Relaxed structures: TaTiN2

Biaxial strain was applied to TaTiN2 in the (001) plane. Positive strain is tensile. The atoms and the rest of the lattice relaxed, so that the only stress is the imposed one.

TaTiN2 (P4/mmm), +0.8% biaxial strain in the (001) plane, relaxed in LDA (VASP):
{"group": "P4/mmm", "cell": {"a": 3.052, "c": 4.258}, "sites": [["N", "1a", 0, 0, 0], ["N", "1d", 0.5, 0.5, 0.5], ["Ta", "1b", 0, 0, 0.5], ["Ti", "1c", 0.5, 0.5, 0]]}

TaTiN2 (P4/mmm), +1.6% biaxial strain in the (001) plane, relaxed in LDA (VASP):
{"group": "P4/mmm", "cell": {"a": 3.077, "c": 4.247}, "sites": [["N", "1a", 0, 0, 0], ["N", "1d", 0.5, 0.5, 0.5], ["Ta", "1b", 0, 0, 0.5], ["Ti", "1c", 0.5, 0.5, 0]]}

TaTiN2 (P4/mmm), +2.4% biaxial strain in the (001) plane, relaxed in LDA (VASP):
{"group": "P4/mmm", "cell": {"a": 3.101, "c": 4.237}, "sites": [["N", "1a", 0, 0, 0], ["N", "1d", 0.5, 0.5, 0.5], ["Ta", "1b", 0, 0, 0.5], ["Ti", "1c", 0.5, 0.5, 0]]}

TaTiN2 (P4/mmm), +2.4% biaxial strain in the (001) plane, other dimensions held, relaxed in LDA (VASP):
{"group": "P4/mmm", "cell": {"a": 3.101, "c": 4.268}, "sites": [["N", "1a", 0, 0, 0], ["N", "1d", 0.5, 0.5, 0.5], ["Ta", "1b", 0, 0, 0.5], ["Ti", "1c", 0.5, 0.5, 0]]}
